Relaxed structures from a DFT study of In on Li's site in LiTaO3 (R3c)

They can include metastable forms and reference structures, such as a clean host or a free molecule. Learned potentials proposed many of the starting structures, and made any amorphous part.

A periodic cell (InLi15O48Ta16), relaxed in HSE06:
80
Lattice="5.1374 -8.8982 0 -5.1374 -8.8982 0 -5.1374 -2.9661 -9.201" pbc="T T T"
Li -7.672 -16.315 -9.176
Li -2.585 -16.296 -9.174
Li -5.141 -11.888 -9.173
Ta -7.633 -10.352 -8.465
Ta -2.64 -10.342 -8.467
Ta -5.149 -6.018 -8.466
Ta -5.141 -14.831 -8.446
O -4.133 -19.502 -7.509
O -4.132 -16.153 -7.5
O -1.639 -15.062 -7.48
O -6.791 -15.04 -7.508
O -4.492 -13.293 -7.506
O -6.688 -11.684 -7.472
O -1.596 -11.626 -7.5
O -4.25 -10.567 -7.499
O -7.025 -8.831 -7.502
O -1.953 -8.845 -7.481
O -4.141 -7.292 -7.493
O -4.551 -4.463 -7.507
Li -2.555 -13.336 -6.912
Li 0.001 -8.925 -6.92
Li -2.591 -4.447 -6.917
Li -5.139 -8.902 -6.794
Ta -2.559 -16.323 -6.163
Ta -5.14 -11.86 -6.159
Ta 0.001 -11.871 -6.205
Ta -2.576 -7.431 -6.164
O -1.02 -13.162 -5.253
O -0.607 -10.321 -5.268
O -3.497 -3.204 -5.261
O -3.555 -17.647 -5.216
O -3.208 -14.787 -5.213
O -6.125 -13.189 -5.203
O -3.487 -12.054 -5.215
O -5.745 -10.338 -5.181
O -3.58 -8.708 -5.177
O -6.082 -7.645 -5.177
O -0.927 -7.612 -5.21
O -3.22 -5.888 -5.223
Li -0.028 -14.825 -4.621
Li -7.691 -10.413 -4.619
Li -2.542 -10.361 -4.617
Li 0.004 -5.936 -4.589
Ta -2.581 -13.348 -3.912
Ta 0.002 -8.896 -3.917
Ta -2.571 -4.464 -3.915
Ta -5.14 -8.901 -3.818
O -1.54 -14.628 -2.977
O -1.629 -9.15 -2.989
O -1.975 -2.91 -2.989
O -1.668 -18.036 -2.912
O -4.2 -13.537 -2.921
O 0.921 -13.502 -2.934
O -1.875 -11.836 -2.936
O -4.099 -10.222 -2.907
O 0.949 -10.248 -2.93
O 0.646 -7.38 -2.931
O -4.511 -7.332 -2.917
O -1.588 -5.765 -2.917
Li -2.548 -16.291 -2.278
Li 0 -11.871 -2.259
Li -2.556 -7.456 -2.277
Li -0.043 -2.962 -2.275
Ta 0.009 -14.722 -1.616
Ta -2.473 -10.45 -1.618
Ta 2.462 -10.441 -1.623
Ta 0.001 -5.937 -1.603
O -1.206 -15.816 -0.652
O -2.814 -8.827 -0.671
O -1.114 -2.026 -0.656
O -0.639 -13.229 -0.63
O 1.502 -11.738 -0.627
O -3.569 -11.648 -0.595
O -0.867 -10.613 -0.617
O 1.977 -8.872 -0.605
O -0.935 -7.21 -0.574
O -3.532 -6.159 -0.595
O 1.58 -6.11 -0.58
O -0.632 -4.464 -0.592
In -5.134 -8.9 -0.432

A periodic cell (InLi15O48Ta16, charge +1, net moment 1 μB), relaxed in HSE06:
80
Lattice="5.1374 -8.8982 0 -5.1374 -8.8982 0 -5.1374 -2.9661 -9.201" pbc="T T T"
Li -7.662 -16.296 -9.18
Li -2.601 -16.311 -9.179
Li -5.156 -11.893 -9.146
Ta -7.581 -10.31 -8.501
Ta -2.668 -10.31 -8.467
Ta -5.154 -6.055 -8.472
Ta -5.131 -14.832 -8.449
O -4.241 -19.565 -7.559
O -1.55 -11.663 -7.576
O -4.544 -4.409 -7.577
O -4.127 -16.152 -7.508
O -6.778 -15.051 -7.51
O -1.643 -15.046 -7.509
O -4.483 -13.313 -7.511
O -6.659 -11.738 -7.474
O -4.23 -10.567 -7.488
O -7.029 -8.815 -7.502
O -1.931 -8.842 -7.504
O -4.137 -7.275 -7.486
Li -5.112 -17.841 -6.954
Li -7.721 -13.337 -6.934
Li -2.557 -13.313 -6.902
Li -5.142 -8.906 -6.77
Ta -2.573 -16.32 -6.161
Ta -5.188 -11.882 -6.181
Ta -2.556 -7.411 -6.152
Ta 0.02 -11.849 -6.121
O -3.569 -17.643 -5.22
O -3.214 -14.792 -5.212
O -6.127 -13.215 -5.179
O -1.009 -13.183 -5.249
O -3.482 -12.078 -5.237
O -5.756 -10.336 -5.197
O -0.635 -10.326 -5.216
O -3.567 -8.716 -5.199
O -6.076 -7.631 -5.197
O -0.921 -7.613 -5.192
O -3.209 -5.883 -5.221
O -3.487 -3.177 -5.217
Li -5.121 -14.829 -4.591
Li -0.019 -14.826 -4.592
Li -7.682 -10.385 -4.603
Li -2.583 -10.39 -4.614
Ta -2.6 -13.35 -3.927
Ta -5.137 -8.899 -3.86
Ta -0.011 -8.873 -3.893
Ta -2.532 -4.462 -3.884
O -1.628 -18.014 -2.887
O -1.557 -14.621 -2.942
O -4.205 -13.546 -2.922
O 0.935 -13.54 -2.93
O -1.923 -11.81 -2.937
O -4.131 -10.191 -2.879
O 0.993 -10.211 -2.916
O -1.616 -9.115 -2.916
O -4.515 -7.375 -2.891
O 0.662 -7.361 -2.929
O -1.58 -5.774 -2.901
O -1.952 -2.923 -2.92
Li -2.505 -16.287 -2.279
Li -0.005 -11.868 -2.275
Li -2.585 -7.449 -2.262
Li -0.023 -2.943 -2.285
Ta 0.031 -14.741 -1.629
Ta -2.514 -10.463 -1.622
Ta 2.48 -10.383 -1.615
Ta 0.015 -5.949 -1.621
O -1.044 -16.12 -0.67
O -3.154 -8.843 -0.662
O -0.642 -13.267 -0.629
O -3.569 -11.673 -0.597
O 1.561 -11.704 -0.612
O -0.914 -10.597 -0.609
O 1.946 -8.861 -0.601
O -0.951 -7.252 -0.639
O -3.554 -6.147 -0.587
O 1.661 -6.12 -0.603
O -0.635 -4.409 -0.621
O -0.938 -1.72 -0.65
In -5.126 -8.879 -0.003

A periodic cell (InLi15O48Ta16, charge +2), relaxed in DD-RSH-CAM:
80
Lattice="5.1374 -8.8982 0 -5.1374 -8.8982 0 -5.1374 -2.9661 -9.201" pbc="T T T"
Li -7.658 -16.295 -9.18
Li -2.606 -16.288 -9.183
Li -5.136 -11.913 -9.183
Ta -7.594 -10.332 -8.471
Ta -2.669 -10.309 -8.471
Ta -5.152 -6.057 -8.473
Ta -5.138 -14.831 -8.448
O -4.177 -19.55 -7.581
O -1.527 -11.636 -7.577
O -4.566 -4.398 -7.584
O -4.112 -16.123 -7.503
O -6.77 -15.068 -7.507
O -1.631 -15.07 -7.505
O -4.525 -13.29 -7.511
O -6.68 -11.672 -7.502
O -4.217 -10.59 -7.486
O -7.062 -8.843 -7.489
O -1.958 -8.842 -7.51
O -4.127 -7.254 -7.483
Li -5.124 -17.808 -6.936
Li -7.725 -13.352 -6.942
Li -2.563 -13.332 -6.936
Li -5.136 -8.899 -6.774
Ta -2.576 -16.307 -6.149
Ta -5.138 -11.88 -6.149
Ta 0.003 -11.868 -6.126
Ta -2.555 -7.414 -6.149
O -3.58 -17.617 -5.213
O -3.193 -14.781 -5.198
O -6.141 -13.171 -5.191
O -1.017 -13.161 -5.227
O -3.499 -12.089 -5.212
O -5.74 -10.34 -5.204
O -0.608 -10.329 -5.232
O -3.577 -8.701 -5.198
O -6.084 -7.645 -5.197
O -0.93 -7.634 -5.193
O -3.184 -5.88 -5.218
O -3.502 -3.199 -5.226
Li -5.134 -14.83 -4.622
Li -7.687 -10.381 -4.614
Li -2.573 -10.371 -4.609
Li -5.14 -5.946 -4.61
Ta -2.587 -13.369 -3.889
Ta -5.138 -8.899 -3.864
Ta -0.01 -8.874 -3.89
Ta -2.541 -4.454 -3.889
O -1.616 -18.028 -2.885
O -1.544 -14.617 -2.918
O -4.202 -13.571 -2.905
O 0.944 -13.563 -2.92
O -1.943 -11.824 -2.924
O -4.124 -10.179 -2.88
O 1.003 -10.196 -2.916
O -1.611 -9.143 -2.921
O -4.529 -7.376 -2.887
O 0.624 -7.367 -2.907
O -1.556 -5.748 -2.901
O -1.974 -2.922 -2.925
Li -2.514 -16.307 -2.287
Li -0.001 -11.864 -2.276
Li -2.587 -7.463 -2.29
Li -0.031 -2.927 -2.288
Ta 0.047 -14.752 -1.617
Ta -2.52 -10.463 -1.617
Ta 2.48 -10.387 -1.617
Ta 0.002 -5.937 -1.623
O -1.03 -16.1 -0.655
O -3.15 -8.849 -0.657
O -0.949 -1.742 -0.653
O -0.609 -13.288 -0.611
O -3.583 -11.662 -0.595
O 1.547 -11.68 -0.606
O -0.929 -10.618 -0.606
O 1.976 -8.853 -0.602
O -0.997 -7.234 -0.612
O -3.515 -6.17 -0.596
O 1.627 -6.144 -0.61
O -0.621 -4.413 -0.615
In -5.135 -8.898 -0.017

A periodic cell (InLi15O48Ta16), relaxed in DD-RSH-CAM:
80
Lattice="5.1374 -8.8982 0 -5.1374 -8.8982 0 -5.1374 -2.9661 -9.201" pbc="T T T"
Li -7.67 -16.319 -9.186
Li -2.584 -16.293 -9.185
Li -5.146 -11.888 -9.184
Ta -5.141 -14.831 -8.452
Ta -7.635 -10.352 -8.466
Ta -2.638 -10.343 -8.468
Ta -5.148 -6.015 -8.467
O -4.122 -19.516 -7.5
O -4.126 -16.136 -7.5
O -6.778 -15.053 -7.508
O -1.627 -15.075 -7.479
O -4.51 -13.297 -7.505
O -6.683 -11.667 -7.471
O -1.589 -11.609 -7.492
O -4.237 -10.583 -7.498
O -7.045 -8.834 -7.501
O -1.97 -8.849 -7.478
O -4.134 -7.273 -7.493
O -4.569 -4.465 -7.498
Li -5.136 -17.823 -6.926
Li -2.555 -13.337 -6.919
Li -2.591 -4.447 -6.923
Li -5.139 -8.902 -6.81
Ta -2.561 -16.322 -6.165
Ta -5.139 -11.861 -6.162
Ta 0.001 -11.871 -6.2
Ta -2.575 -7.429 -6.167
O -0.59 -10.324 -5.261
O -3.508 -3.218 -5.254
O -3.561 -17.628 -5.211
O -3.191 -14.791 -5.209
O -6.131 -13.171 -5.199
O -1.027 -13.145 -5.246
O -3.5 -12.069 -5.211
O -5.732 -10.341 -5.187
O -3.585 -8.694 -5.182
O -6.091 -7.656 -5.182
O -0.939 -7.626 -5.205
O -3.201 -5.892 -5.218
Li -0.027 -14.825 -4.628
Li -7.692 -10.412 -4.626
Li -2.543 -10.362 -4.624
Li 0.004 -5.936 -4.597
Ta -2.579 -13.347 -3.91
Ta 0.003 -8.897 -3.915
Ta -2.572 -4.463 -3.913
Ta -5.14 -8.901 -3.835
O -1.533 -14.613 -2.975
O -1.619 -9.163 -2.986
O -1.991 -2.912 -2.985
O -1.65 -18.05 -2.912
O -4.188 -13.553 -2.917
O 0.933 -13.519 -2.925
O -1.895 -11.838 -2.927
O -4.096 -10.199 -2.908
O 0.958 -10.23 -2.922
O 0.627 -7.384 -2.926
O -4.533 -7.341 -2.917
O -1.58 -5.747 -2.913
Li -2.547 -16.294 -2.287
Li 0 -11.871 -2.268
Li -2.559 -7.456 -2.285
Li -0.041 -2.961 -2.284
Ta 0.005 -14.728 -1.615
Ta -2.476 -10.443 -1.618
Ta 2.47 -10.44 -1.623
Ta 0.001 -5.937 -1.601
O -1.211 -15.81 -0.65
O -2.808 -8.826 -0.669
O -1.115 -2.033 -0.655
O -0.619 -13.235 -0.629
O 1.498 -11.717 -0.626
O -3.573 -11.629 -0.593
O -0.882 -10.628 -0.616
O 1.994 -8.878 -0.601
O -0.947 -7.192 -0.572
O -3.546 -6.171 -0.592
O 1.57 -6.13 -0.578
O -0.61 -4.463 -0.589
In -5.134 -8.901 -0.416

A periodic cell (InLi15O48Ta16, charge +1, net moment 1 μB), relaxed in DD-RSH-CAM:
80
Lattice="5.1374 -8.8982 0 -5.1374 -8.8982 0 -5.1374 -2.9661 -9.201" pbc="T T T"
In -5.126 -20.743 -9.187
Li -7.659 -16.294 -9.191
Li -2.6 -16.31 -9.188
Li -5.16 -11.897 -9.154
Ta -7.59 -10.308 -8.497
Ta -2.667 -10.314 -8.466
Ta -5.152 -6.054 -8.47
Ta -5.13 -14.833 -8.449
O -1.552 -11.65 -7.573
O -4.559 -4.414 -7.576
O -4.242 -19.575 -7.545
O -4.119 -16.137 -7.506
O -6.766 -15.067 -7.505
O -1.632 -15.063 -7.508
O -4.497 -13.318 -7.507
O -6.641 -11.733 -7.467
O -4.217 -10.582 -7.486
O -7.049 -8.821 -7.491
O -1.952 -8.845 -7.504
O -4.128 -7.255 -7.483
Li -5.116 -17.838 -6.965
Li -7.717 -13.335 -6.944
Li -2.558 -13.316 -6.908
Li -5.142 -8.907 -6.78
Ta -2.573 -16.321 -6.161
Ta -5.192 -11.883 -6.184
Ta -2.556 -7.41 -6.153
Ta 0.022 -11.845 -6.128
O -3.58 -17.625 -5.215
O -3.196 -14.794 -5.208
O -6.133 -13.196 -5.169
O -1.015 -13.167 -5.246
O -3.49 -12.097 -5.231
O -5.739 -10.339 -5.195
O -0.621 -10.33 -5.206
O -3.575 -8.701 -5.2
O -6.086 -7.645 -5.196
O -0.934 -7.628 -5.188
O -3.188 -5.883 -5.216
O -3.499 -3.19 -5.21
Li -5.121 -14.828 -4.606
Li -0.02 -14.826 -4.604
Li -7.681 -10.383 -4.614
Li -2.588 -10.393 -4.626
Ta -2.6 -13.352 -3.927
Ta -5.137 -8.9 -3.867
Ta -0.013 -8.871 -3.891
Ta -2.53 -4.46 -3.881
O -1.618 -18.029 -2.886
O -1.55 -14.61 -2.939
O -4.199 -13.564 -2.923
O 0.941 -13.554 -2.931
O -1.944 -11.812 -2.931
O -4.123 -10.178 -2.88
O 1.001 -10.192 -2.913
O -1.607 -9.128 -2.91
O -4.53 -7.376 -2.894
O 0.643 -7.359 -2.928
O -1.565 -5.753 -2.896
O -1.968 -2.923 -2.915
Li -2.501 -16.288 -2.292
Li -0.006 -11.868 -2.283
Li -2.585 -7.447 -2.272
Li -0.023 -2.943 -2.295
Ta 0.033 -14.743 -1.627
Ta -2.515 -10.46 -1.617
Ta 2.481 -10.382 -1.612
Ta 0.017 -5.952 -1.617
O -1.046 -16.11 -0.666
O -3.146 -8.843 -0.656
O -0.95 -7.241 -0.652
O -0.625 -13.271 -0.625
O -3.578 -11.658 -0.597
O 1.555 -11.687 -0.609
O -0.925 -10.612 -0.604
O 1.961 -8.857 -0.602
O -3.56 -6.153 -0.599
O 1.653 -6.131 -0.607
O -0.613 -4.407 -0.62
O -0.947 -1.726 -0.645
